Zn4LaCd (P4/mmm)

This crystal was modelled from Mg4ScAg (P4/mmm) by replacing Sc by La, then replacing Ag by Cd, then replacing Mg by Zn.

The geometry is from r2SCAN (our DFT code, 500 eV cutoff) under symmetry constraints. Values from the hybrid HSE06 (our DFT code), PBEsol (our DFT code) and the machine-learned potential PET-OMAD-S follow a separate relaxation.

Computing times, on virtual CPUs of a shared AMD EPYC server
Method | k-points | One run
r2SCAN (our DFT code) | 11×11×3 | 22 s on 1 CPU
PBEsol (our DFT code) | 11×11×3 | 23 s on 1 CPU
SCAN (VASP) | 11×11×3 | not given
OFR2 (VASP) | 11×11×3 | not given
HSE06 (our DFT code) | 9×9×3 | 30 s on 4 CPUs
PET-OMAD-S | n/a | under 1 s on 1 CPU
One run is the wall time to compute the 6-atom cell from scratch, at fixed geometry with those k-points, plus any analysis of its bands, orbitals and charges, which differs between methods.

A machine-learned potential finds that this structure, once disturbed, distorts and gains at least 32 meV per atom. HSE06 tends to make a metal's bands too wide and its moments too large, so a GGA is often nearer to measurement. The density of states is a broadened average over interpolated bands, and can be 20% or more from the value at the Fermi level itself.

The crystal is tetragonal (P4/mmm). Its primitive cell in POSCAR format:
Zn4LaCd
1.0
3.3262 0 0
0 3.3262 0
0 0 10.3834
Zn La Cd
4 1 1
Direct
0 0 0.3314
0 0 0.6686
0.5 0.5 0.2152
0.5 0.5 0.7848
0 0 0
0.5 0.5 0.5

Formation energy (eV/atom): r2SCAN gives −0.080, HSE06 gives −0.096, PBEsol gives −0.076, PET-OMAD-S gives −0.131
Volume per atom (Å³): r2SCAN gives 19.15, HSE06 gives 19.94, PBEsol gives 18.57, PET-OMAD-S gives 18.34
Density of states at E_F (states/eV per atom): r2SCAN gives 0.38, HSE06 gives 0.34, PBEsol gives 0.41
Highest phonon at Γ (cm⁻¹): r2SCAN gives 150, HSE06 gives 143, PBEsol gives 153, PET-OMAD-S gives 153

It has no band gap in r2SCAN, and the states at the Fermi level are mainly La d and Zn p. It has none in HSE06 either.

At 0 K, r2SCAN finds no imaginary vibration at the zone centre, though PBEsol finds almost no stiffness against one strain.